Relaxed structures: NaS

In NaS, a fraction x of the Na atoms was replaced by Li. Every composition used one cell of 12 atoms with 6 of these sites, and the atoms and the lattice relaxed.

Na2LiS3 (Amm2), unstable to distortion according to a learned potential, relaxed in PBEsol (GPAW):
{"group": "Amm2", "cell": {"a": 5.133, "b": 12.82, "c": 7.37}, "sites": [["Li", "4e", 0.5, 0.1743, 0.8261], ["Na", "2a", 0, 0, 0.6779], ["Na", "2b", 0.5, 0, 0.354], ["Na", "4d", 0, 0.1528, 0.1599], ["S", "4c", 0.2941, 0, 0.9874], ["S", "8f", 0.2121, 0.173, 0.5053]]}

LiS (P-62m), unstable to distortion according to a learned potential, relaxed in PBEsol (GPAW):
{"group": "P-62m", "cell": {"a": 6.794, "c": 4.941}, "sites": [["Li", "3f", 0, 0.3178, 0], ["Li", "3g", 0, 0.6509, 0.5], ["S", "2e", 0, 0, 0.2838], ["S", "4h", "1/3", "2/3", 0.2179]]}
